Relaxed structures: Ga3AlO6

In Ga3AlO6, one Al atom in 4 was replaced by Ge or Pb. All runs used one cell of 40 atoms, in which the atoms and the lattice relaxed.

Ge substituting for Al in Ga3AlO6 (R3), 1 in 4, relaxed in PBE (VASP):
{"group": "R3", "cell": {"a": 10.08, "c": 13.597}, "sites": [["Al", "9b", 0.1671, 0.8324, 0.9828], ["Ga", "3a", 0, 0, 0.1453], ["Ga", "3a", 0, 0, 0.3553], ["Ga", "3a", 0, 0, 0.8638], ["Ga", "9b", 0.0036, 0.4996, 0.8584], ["Ga", "9b", 0.1661, 0.8326, 0.4759], ["Ga", "9b", 0.1692, 0.8306, 0.6884], ["Ge", "3a", 0, 0, 0.6483], ["O", "9b", 0.0015, 0.1508, 0.7482], ["O", "9b", 0.014, 0.8369, 0.583], ["O", "9b", 0.016, 0.3415, 0.5841], ["O", "9b", 0.0189, 0.6836, 0.0797], ["O", "9b", 0.0205, 0.1832, 0.0806], ["O", "9b", 0.1585, 0.674, 0.5839], ["O", "9b", 0.1586, 0.1505, 0.2501], ["O", "9b", 0.1647, 0.481, 0.0806]]}
